Relaxed structures: VRh

Biaxial strain was applied to VRh in the (001) plane. Positive strain is tensile. The atoms and the rest of the lattice relaxed, so that the only stress is the imposed one.

VRh (P2/m), relaxed in optB88-vdW (VASP):
{"group": "P2/m", "cell": {"a": 4.516, "b": 2.763, "c": 6.585, "beta": 95.64}, "sites": [["Rh", "1e", 0.5, 0.5, 0], ["Rh", "2n", 0.2194, 0.5, 0.3539], ["V", "1a", 0, 0, 0], ["V", "2m", 0.2767, 0, 0.69]]}

VRh (P2/m), relaxed in vdW-DF3-opt2 (Quantum ESPRESSO):
{"group": "P2/m", "cell": {"a": 4.489, "b": 2.749, "c": 6.544, "beta": 95.7}, "sites": [["Rh", "1e", 0.5, 0.5, 0], ["Rh", "2n", 0.2193, 0.5, 0.3537], ["V", "1a", 0, 0, 0], ["V", "2m", 0.2772, 0, 0.6898]]}

VRh (P2/m), relaxed in r2SCAN+SOC (our DFT code):
{"group": "P2/m", "cell": {"a": 4.483, "b": 2.754, "c": 6.539, "beta": 95.58}, "sites": [["Rh", "1e", 0.5, 0.5, 0], ["Rh", "2n", 0.2188, 0.5, 0.3541], ["V", "1a", 0, 0, 0], ["V", "2m", 0.2778, 0, 0.6897]]}

VRh (P2/m), relaxed in LDA (SIESTA):
{"group": "P2/m", "cell": {"a": 4.441, "b": 2.719, "c": 6.467, "beta": 95.89}, "sites": [["Rh", "1e", 0.5, 0.5, 0], ["Rh", "2n", 0.2204, 0.5, 0.3534], ["V", "1a", 0, 0, 0], ["V", "2m", 0.2767, 0, 0.6897]]}

VRh (P2/m), -1% biaxial strain in the (001) plane, relaxed in r2SCAN (our DFT code):
{"group": "P2/m", "cell": {"a": 4.439, "b": 2.726, "c": 6.588, "beta": 95.39}, "sites": [["Rh", "1e", 0.5, 0.5, 0], ["Rh", "2n", 0.2191, 0.5, 0.3548], ["V", "1a", 0, 0, 0], ["V", "2m", 0.2786, 0, 0.6902]]}

VRh (P2/m), -1% biaxial strain in the (001) plane, relaxed in PBEsol (our DFT code):
{"group": "P2/m", "cell": {"a": 4.422, "b": 2.706, "c": 6.553, "beta": 95.46}, "sites": [["Rh", "1e", 0.5, 0.5, 0], ["Rh", "2n", 0.2194, 0.5, 0.3541], ["V", "1a", 0, 0, 0], ["V", "2m", 0.2784, 0, 0.6901]]}

VRh (P2/m), -1% biaxial strain in the (001) plane, relaxed in vdW-DF3-opt2 (Quantum ESPRESSO):
{"group": "P2/m", "cell": {"a": 4.445, "b": 2.721, "c": 6.592, "beta": 95.47}, "sites": [["Rh", "1e", 0.5, 0.5, 0], ["Rh", "2n", 0.2195, 0.5, 0.3544], ["V", "1a", 0, 0, 0], ["V", "2m", 0.278, 0, 0.6904]]}

VRh (P2/m), -1% biaxial strain in the (001) plane, relaxed in r2SCAN+SOC (our DFT code):
{"group": "P2/m", "cell": {"a": 4.438, "b": 2.726, "c": 6.588, "beta": 95.36}, "sites": [["Rh", "1e", 0.5, 0.5, 0], ["Rh", "2n", 0.2193, 0.5, 0.3547], ["V", "1a", 0, 0, 0], ["V", "2m", 0.2784, 0, 0.6902]]}

VRh (P2/m), -1% biaxial strain in the (001) plane, relaxed in HSE06 (our DFT code):
{"group": "P2/m", "cell": {"a": 4.397, "b": 2.736, "c": 6.544, "beta": 95.15}, "sites": [["Rh", "1e", 0.5, 0.5, 0], ["Rh", "2n", 0.2196, 0.5, 0.3573], ["V", "1a", 0, 0, 0], ["V", "2m", 0.2778, 0, 0.6926]]}

VRh (P2/m), -1% biaxial strain in the (001) plane, relaxed in LDA (SIESTA):
{"group": "P2/m", "cell": {"a": 4.396, "b": 2.691, "c": 6.516, "beta": 95.64}, "sites": [["Rh", "1e", 0.5, 0.5, 0], ["Rh", "2n", 0.2204, 0.5, 0.354], ["V", "1a", 0, 0, 0], ["V", "2m", 0.2778, 0, 0.6903]]}

VRh (P2/m), +1% biaxial strain in the (001) plane, relaxed in r2SCAN (our DFT code):
{"group": "P2/m", "cell": {"a": 4.529, "b": 2.781, "c": 6.489, "beta": 95.83}, "sites": [["Rh", "1e", 0.5, 0.5, 0], ["Rh", "2n", 0.2184, 0.5, 0.3537], ["V", "1a", 0, 0, 0], ["V", "2m", 0.2775, 0, 0.6893]]}

VRh (P2/m), +1% biaxial strain in the (001) plane, relaxed in PBEsol (our DFT code):
{"group": "P2/m", "cell": {"a": 4.511, "b": 2.761, "c": 6.459, "beta": 95.92}, "sites": [["Rh", "1e", 0.5, 0.5, 0], ["Rh", "2n", 0.219, 0.5, 0.3528], ["V", "1a", 0, 0, 0], ["V", "2m", 0.2766, 0, 0.689]]}

VRh (P2/m), +1% biaxial strain in the (001) plane, relaxed in vdW-DF3-opt2 (Quantum ESPRESSO):
{"group": "P2/m", "cell": {"a": 4.534, "b": 2.776, "c": 6.496, "beta": 95.95}, "sites": [["Rh", "1e", 0.5, 0.5, 0], ["Rh", "2n", 0.2191, 0.5, 0.3531], ["V", "1a", 0, 0, 0], ["V", "2m", 0.2763, 0, 0.6893]]}

VRh (P2/m), +1% biaxial strain in the (001) plane, relaxed in r2SCAN+SOC (our DFT code):
{"group": "P2/m", "cell": {"a": 4.528, "b": 2.781, "c": 6.489, "beta": 95.82}, "sites": [["Rh", "1e", 0.5, 0.5, 0], ["Rh", "2n", 0.2184, 0.5, 0.3538], ["V", "1a", 0, 0, 0], ["V", "2m", 0.2773, 0, 0.6894]]}

VRh (P2/m), +1% biaxial strain in the (001) plane, relaxed in HSE06 (our DFT code):
{"group": "P2/m", "cell": {"a": 4.486, "b": 2.791, "c": 6.43, "beta": 95.81}, "sites": [["Rh", "1e", 0.5, 0.5, 0], ["Rh", "2n", 0.2199, 0.5, 0.3571], ["V", "1a", 0, 0, 0], ["V", "2m", 0.2773, 0, 0.6924]]}

VRh (P2/m), +1% biaxial strain in the (001) plane, relaxed in LDA (SIESTA):
{"group": "P2/m", "cell": {"a": 4.485, "b": 2.746, "c": 6.42, "beta": 96.16}, "sites": [["Rh", "1e", 0.5, 0.5, 0], ["Rh", "2n", 0.2204, 0.5, 0.3528], ["V", "1a", 0, 0, 0], ["V", "2m", 0.2756, 0, 0.6891]]}

VRh (P2/m), +2% biaxial strain in the (001) plane, relaxed in r2SCAN (our DFT code):
{"group": "P2/m", "cell": {"a": 4.574, "b": 2.809, "c": 6.439, "beta": 96.08}, "sites": [["Rh", "1e", 0.5, 0.5, 0], ["Rh", "2n", 0.2181, 0.5, 0.3534], ["V", "1a", 0, 0, 0], ["V", "2m", 0.2769, 0, 0.6889]]}

VRh (P2/m), +2% biaxial strain in the (001) plane, relaxed in PBEsol (our DFT code):
{"group": "P2/m", "cell": {"a": 4.556, "b": 2.788, "c": 6.412, "beta": 96.17}, "sites": [["Rh", "1e", 0.5, 0.5, 0], ["Rh", "2n", 0.2189, 0.5, 0.3525], ["V", "1a", 0, 0, 0], ["V", "2m", 0.2757, 0, 0.6886]]}

VRh (P2/m), +2% biaxial strain in the (001) plane, relaxed in optB88-vdW (VASP):
{"group": "P2/m", "cell": {"a": 4.607, "b": 2.818, "c": 6.484, "beta": 96.17}, "sites": [["Rh", "1e", 0.5, 0.5, 0], ["Rh", "2n", 0.2191, 0.5, 0.3529], ["V", "1a", 0, 0, 0], ["V", "2m", 0.2746, 0, 0.6892]]}

VRh (P2/m), +2% biaxial strain in the (001) plane, relaxed in vdW-DF3-opt2 (Quantum ESPRESSO):
{"group": "P2/m", "cell": {"a": 4.579, "b": 2.803, "c": 6.448, "beta": 96.21}, "sites": [["Rh", "1e", 0.5, 0.5, 0], ["Rh", "2n", 0.219, 0.5, 0.3527], ["V", "1a", 0, 0, 0], ["V", "2m", 0.2753, 0, 0.6889]]}

VRh (P2/m), +2% biaxial strain in the (001) plane, relaxed in r2SCAN+SOC (our DFT code):
{"group": "P2/m", "cell": {"a": 4.573, "b": 2.809, "c": 6.437, "beta": 96.07}, "sites": [["Rh", "1e", 0.5, 0.5, 0], ["Rh", "2n", 0.218, 0.5, 0.3536], ["V", "1a", 0, 0, 0], ["V", "2m", 0.2768, 0, 0.6892]]}

VRh (P2/m), +2% biaxial strain in the (001) plane, relaxed in HSE06 (our DFT code):
{"group": "P2/m", "cell": {"a": 4.53, "b": 2.819, "c": 6.374, "beta": 96.22}, "sites": [["Rh", "1e", 0.5, 0.5, 0], ["Rh", "2n", 0.2207, 0.5, 0.3574], ["V", "1a", 0, 0, 0], ["V", "2m", 0.2776, 0, 0.6923]]}

VRh (P2/m), +2% biaxial strain in the (001) plane, relaxed in LDA (SIESTA):
{"group": "P2/m", "cell": {"a": 4.529, "b": 2.773, "c": 6.371, "beta": 96.45}, "sites": [["Rh", "1e", 0.5, 0.5, 0], ["Rh", "2n", 0.2207, 0.5, 0.3524], ["V", "1a", 0, 0, 0], ["V", "2m", 0.2743, 0, 0.6887]]}

VRh (P2/m), +2% biaxial strain in the (001) plane, other dimensions held, relaxed in r2SCAN (our DFT code):
{"group": "P2/m", "cell": {"a": 4.574, "b": 2.809, "c": 6.539, "beta": 95.71}, "sites": [["Rh", "1e", 0.5, 0.5, 0], ["Rh", "2n", 0.2174, 0.5, 0.354], ["V", "1a", 0, 0, 0], ["V", "2m", 0.2775, 0, 0.6893]]}

VRh (P2/m), +2% biaxial strain in the (001) plane, other dimensions held, relaxed in PBEsol (our DFT code):
{"group": "P2/m", "cell": {"a": 4.556, "b": 2.788, "c": 6.507, "beta": 95.8}, "sites": [["Rh", "1e", 0.5, 0.5, 0], ["Rh", "2n", 0.218, 0.5, 0.353], ["V", "1a", 0, 0, 0], ["V", "2m", 0.2768, 0, 0.689]]}

VRh (P2/m), +2% biaxial strain in the (001) plane, other dimensions held, relaxed in vdW-DF3-opt2 (Quantum ESPRESSO):
{"group": "P2/m", "cell": {"a": 4.579, "b": 2.803, "c": 6.545, "beta": 95.81}, "sites": [["Rh", "1e", 0.5, 0.5, 0], ["Rh", "2n", 0.2181, 0.5, 0.3533], ["V", "1a", 0, 0, 0], ["V", "2m", 0.2764, 0, 0.6893]]}

VRh (P2/m), +2% biaxial strain in the (001) plane, other dimensions held, relaxed in r2SCAN+SOC (our DFT code):
{"group": "P2/m", "cell": {"a": 4.573, "b": 2.809, "c": 6.54, "beta": 95.68}, "sites": [["Rh", "1e", 0.5, 0.5, 0], ["Rh", "2n", 0.2175, 0.5, 0.3541], ["V", "1a", 0, 0, 0], ["V", "2m", 0.2773, 0, 0.6895]]}

VRh (P2/m), +2% biaxial strain in the (001) plane, other dimensions held, relaxed in HSE06 (our DFT code):
{"group": "P2/m", "cell": {"a": 4.53, "b": 2.819, "c": 6.485, "beta": 95.62}, "sites": [["Rh", "1e", 0.5, 0.5, 0], ["Rh", "2n", 0.2195, 0.5, 0.3579], ["V", "1a", 0, 0, 0], ["V", "2m", 0.2776, 0, 0.6926]]}

VRh (P2/m), +2% biaxial strain in the (001) plane, other dimensions held, relaxed in LDA (SIESTA):
{"group": "P2/m", "cell": {"a": 4.529, "b": 2.773, "c": 6.469, "beta": 96.01}, "sites": [["Rh", "1e", 0.5, 0.5, 0], ["Rh", "2n", 0.2192, 0.5, 0.3529], ["V", "1a", 0, 0, 0], ["V", "2m", 0.2761, 0, 0.6891]]}
